Relaxed structures: PtSTe

Films of PtSTe were cut with (001) or (010) faces. Each has the bulk's composition, and bare surfaces. Indices refer to the conventional cell of the ordered crystal (P21/m). On the hexagonal axes of the simpler crystal in which S and Te aren't told apart, (001) is of the type {10-10} and (010) is of the type {11-20}. The in-plane lattice was held at the bulk's, and all atoms relaxed.

PtSTe (P21/m), relaxed in PBEsol:
{"group": "P2_1/m", "cell": {"a": 5.029, "b": 3.828, "c": 6.584, "beta": 91.87}, "sites": [["Pt", "2e", 0.0073, 0.75, 0.7336], ["S", "2e", 0.2393, 0.25, 0.5866], ["Te", "2e", 0.2669, 0.75, 0.0937]]}

The (001) surface of PtSTe (P21/m), 13.4 Å film, relaxed in PBEsol:
12
Lattice="5.0292 0 0 0 3.8286 0 0 0 25.1017" pbc="T T F"
Te 2 2.871 6.675
Pt 0.578 0.957 7.664
S 4.231 2.871 8.341
S 1.295 0.957 10
Pt 5.028 2.871 10.785
Te 3.529 0.957 11.775
Te 1.057 2.871 13.327
Pt 4.587 0.957 14.317
S 3.291 2.871 15.102
S 0.355 0.957 16.761
Pt 4.008 2.871 17.438
Te 2.586 0.957 18.427

The (010) surface of PtSTe (P21/m), 13.6 Å film, relaxed in PBEsol:
21
Lattice="6.5837 0.014 0 -0.174 5.0262 0 0 0 24.6618" pbc="T T F"
Te 5.886 3.862 6.538
S 3.795 0.971 6.621
Pt 1.617 4.95 6.872
Te 0.463 1.436 8.476
Pt 4.823 0.035 8.559
S 2.627 3.771 8.615
S 3.797 1.239 10.413
Te 5.878 3.703 10.424
Pt 1.576 5.024 10.407
Pt 4.817 0.07 12.331
Te 0.558 1.365 12.331
S 2.609 3.862 12.331
S 3.797 1.239 14.249
Te 5.878 3.703 14.238
Pt 1.576 5.024 14.254
S 2.627 3.771 16.047
Pt 4.823 0.035 16.102
Te 0.463 1.436 16.186
Pt 1.617 4.95 17.79
S 3.795 0.971 18.04
Te 5.886 3.862 18.124
